Magnetic moments of ErGd4Re2C7 (Cmmm)

The starting structure is that of Er5Re2C7 (Cmmm), with the Er on one of its sites replaced by Gd.

Method
VASP relaxed the atoms and the lattice in PBE+U, with PBE PAW potentials (C, Gd, Er_3, Re), a 520 eV cutoff, Gaussian smearing of 0.1 eV, U = 6 eV on Gd f and 4×4×8 k-points along the computed cell's own vectors. The spins are collinear and spin–orbit coupling is left out, so no moment has an orbital part. An atom's moment is the part within a sphere round it, so the atoms' moments needn't add up to the cell's. In a test, a search of spin orders like the one below ended with antiparallel spins for three in four known antiferromagnets, and with parallel ones for seven in eight ferromagnets.

Computing times, on virtual CPUs of a shared server
Method | k-points | Work | Runs | Total CPU time
PBE+U (VASP) | 4×4×8 | 1 cell of 14 atoms, relaxed | 7 | 51 h
A total includes any relaxation, mostly from another method's geometry, and further runs for band edges, spin states, other properties or references, whose cells and meshes can differ.

The 4f electrons of Er are frozen in the core, as in Er³⁺, so no computed moment includes theirs. By Hund's rules the free ion has 9 μB, from spin and orbit together, and a crystal's field can lower that. The PBE+U formation energy is against the pure elements, each relaxed by the same method, and has no fitted corrections. In a test on known compounds, such values lay typically 0.05 eV per atom from measured enthalpies, and over 0.18 in one case of ten. It doesn't show whether the crystal is stable against other compounds.

Structure
The crystal is orthorhombic (Cmmm). Its 14-atom cell in POSCAR format:
ErGd4Re2C7
1.0
3.9863 -7.3946 0
3.9863 7.3946 0
0 0 3.4597
C Gd Er Re
7 4 1 2
Direct
0.6252 0.3748 0.5
0.3748 0.6252 0.5
0 0 0
0.1702 0.1702 0
0.8298 0.8298 0
0 0.5 0
0.5 0 0
0.0727 0.3317 0.5
0.9273 0.6683 0.5
0.6683 0.9273 0.5
0.3317 0.0727 0.5
0.5 0.5 0
0.7123 0.2877 0
0.2877 0.7123 0

Spin moments in μB, without the 4f electrons of Er, in the same order of atoms:
PBE+U: −0.03 −0.03 0.00 −0.03 −0.03 −0.03 −0.03 6.88 6.88 6.88 6.88 0.03 −0.07 −0.07

Results
Net spin moment of the 14-atom cell, without the 4f electrons of Er: PBE+U gives 28.26 μB
Formation energy: PBE+U gives −0.290 eV/atom
Volume: PBE+U gives 14.57 Å³ per atom

In PBE+U the state given has parallel spins, and no gap or one of under 0.1 eV. Its spins started with sizes of 7 μB on Gd. The crystal was first relaxed from a start with parallel spins, and one other pattern of signs was then tried at that geometry. The first state is the one given. The other had antiparallel spins that cancel, and lay 4 meV per atom of Gd above it. So small a difference leaves the true order open. The relaxation kept the symmetry of the atoms and their starting spins. Any distortions of under 0.02 Å were then averaged out.